Relaxed structures: Sc6ZnSe5

Films of Sc6ZnSe5 with (010) faces were cut to different thicknesses. Each has the bulk's composition, and bare surfaces. Indices refer to the conventional cell of the ordered crystal (C2/m). The in-plane lattice was held at the bulk's, and all atoms relaxed.

Sc6ZnSe5 (C2/m), relaxed in PBEsol:
{"group": "C2/m", "cell": {"a": 6.613, "b": 11.445, "c": 6.608, "beta": 109.48}, "sites": [["Sc", "4i", 0.2445, 0, 0.7547], ["Sc", "8j", 0.2446, 0.1636, 0.2446], ["Se", "2d", 0, 0.5, 0.5], ["Se", "4g", 0, 0.3343, 0], ["Se", "4h", 0, 0.1695, 0.5], ["Zn", "2a", 0, 0, 0]]}

The (010) surface of Sc6ZnSe5 (C2/m), 5.7 Å film, relaxed in r2SCAN:
12
Lattice="6.6991 0.0027 0 -2.2358 6.3195 0 0 0 16.8811" pbc="T T F"
Se 0 0 6.432
Se 2.232 3.161 6.432
Sc 4.508 1.642 6.735
Sc -0.045 4.68 6.735
Se 3.35 0.001 8.441
Sc 1.055 1.624 8.441
Zn -1.118 3.16 8.441
Sc 3.409 4.698 8.441
Sc 4.508 1.642 10.146
Sc -0.045 4.68 10.146
Se 0 0 10.449
Se 2.232 3.161 10.449

The (010) surface of Sc6ZnSe5 (C2/m), 5.7 Å film, relaxed in PBEsol:
12
Lattice="6.6085 0.0017 0 -2.2065 6.2343 0 0 0 16.8811" pbc="T T F"
Se 0 0 6.439
Se 2.201 3.118 6.438
Sc 4.437 1.606 6.733
Sc -0.035 4.63 6.733
Se 3.304 0.001 8.441
Sc 1.062 1.586 8.441
Zn -1.103 3.117 8.441
Sc 3.34 4.65 8.441
Sc 4.437 1.606 10.148
Sc -0.035 4.63 10.148
Se 0 0 10.442
Se 2.201 3.118 10.443

The (010) surface of Sc6ZnSe5 (C2/m), 11.4 Å film, relaxed in r2SCAN:
24
Lattice="6.6991 0.0027 0 -2.2358 6.3195 0 0 0 22.6041" pbc="T T F"
Se 0 0 6.366
Se 2.232 3.161 6.369
Sc 4.526 1.668 6.762
Sc -0.063 4.655 6.762
Sc 1.043 1.636 8.316
Sc 3.421 4.686 8.316
Se 3.35 0.001 8.426
Zn -1.118 3.16 8.475
Se 0 0 10.292
Sc 4.495 1.632 10.338
Se 2.232 3.161 10.346
Sc -0.032 4.691 10.338
Se 3.35 0.001 12.258
Sc 1.086 1.531 12.266
Se -1.118 3.16 12.313
Sc 3.377 4.791 12.266
Zn 0 0 14.129
Se 2.232 3.161 14.178
Sc 4.538 1.526 14.289
Sc -0.075 4.796 14.289
Sc 1.055 1.495 15.842
Sc 3.408 4.827 15.842
Se 3.35 0.001 16.235
Se -1.118 3.16 16.238

The (010) surface of Sc6ZnSe5 (C2/m), 11.4 Å film, relaxed in PBEsol:
24
Lattice="6.6085 0.0017 0 -2.2065 6.2343 0 0 0 22.6041" pbc="T T F"
Se 0 0 6.406
Se 2.201 3.118 6.408
Sc 4.453 1.63 6.791
Sc -0.051 4.606 6.791
Sc 1.053 1.594 8.359
Sc 3.349 4.642 8.359
Se 3.304 0.001 8.466
Zn -1.103 3.117 8.52
Se 0 0 10.297
Se 2.201 3.118 10.339
Sc 4.422 1.587 10.381
Sc -0.02 4.649 10.381
Sc 1.083 1.532 12.223
Sc 3.319 4.704 12.223
Se 3.304 0.001 12.266
Se -1.103 3.117 12.307
Zn 0 0 14.084
Se 2.201 3.118 14.138
Sc 4.452 1.525 14.245
Sc -0.05 4.711 14.245
Sc 1.052 1.489 15.814
Sc 3.35 4.747 15.814
Se 3.304 0.001 16.196
Se -1.103 3.117 16.198

The (010) surface of Sc6ZnSe5 (C2/m), 17.2 Å film, relaxed in r2SCAN:
36
Lattice="6.6991 0.0027 0 -2.2358 6.3195 0 0 0 28.3271" pbc="T T F"
Se 0 0 6.334
Se 2.232 3.161 6.336
Sc 4.522 1.661 6.718
Sc -0.059 4.661 6.718
Sc 1.044 1.635 8.278
Sc 3.419 4.687 8.278
Se 3.35 0.001 8.388
Zn -1.118 3.16 8.423
Se 0 0 10.271
Sc 4.493 1.63 10.279
Se 2.232 3.161 10.335
Sc -0.03 4.692 10.279
Se 3.35 0.001 12.202
Sc 1.076 1.518 12.287
Se -1.118 3.16 12.253
Sc 3.387 4.804 12.287
Zn 0 0 14.164
Sc 4.542 1.516 14.164
Se 2.232 3.161 14.164
Sc -0.079 4.806 14.164
Sc 1.076 1.518 16.04
Sc 3.387 4.804 16.04
Se 3.35 0.001 16.125
Se -1.118 3.16 16.074
Sc 4.493 1.63 18.049
Se 2.232 3.161 17.992
Sc -0.03 4.692 18.049
Se 0 0 18.056
Se 3.35 0.001 19.939
Zn -1.118 3.16 19.904
Sc 1.044 1.635 20.049
Sc 3.419 4.687 20.049
Sc 4.522 1.661 21.609
Sc -0.059 4.661 21.609
Se 0 0 21.993
Se 2.232 3.161 21.991

The (010) surface of Sc6ZnSe5 (C2/m), 17.2 Å film, relaxed in PBEsol:
36
Lattice="6.6085 0.0017 0 -2.2065 6.2343 0 0 0 28.3271" pbc="T T F"
Se 0 0 6.415
Se 2.201 3.118 6.417
Sc 4.448 1.622 6.786
Sc -0.046 4.614 6.786
Sc 1.055 1.593 8.364
Sc 3.347 4.643 8.364
Se 3.304 0.001 8.466
Zn -1.103 3.117 8.505
Se 0 0 10.317
Sc 4.422 1.585 10.36
Se 2.201 3.118 10.367
Sc -0.02 4.651 10.36
Se 3.304 0.001 12.243
Sc 1.078 1.523 12.274
Se -1.103 3.117 12.28
Sc 3.324 4.713 12.274
Zn 0 0 14.164
Sc 4.448 1.526 14.164
Se 2.201 3.118 14.164
Sc -0.046 4.71 14.164
Se -1.103 3.117 16.047
Se 3.304 0.001 16.084
Sc 1.078 1.523 16.053
Sc 3.324 4.713 16.053
Se 0 0 18.01
Sc 4.422 1.585 17.967
Se 2.201 3.118 17.96
Sc -0.02 4.651 17.967
Zn -1.103 3.117 19.822
Se 3.304 0.001 19.861
Sc 1.055 1.593 19.964
Sc 3.347 4.643 19.964
Sc 4.448 1.622 21.541
Sc -0.046 4.614 21.541
Se 0 0 21.912
Se 2.201 3.118 21.91
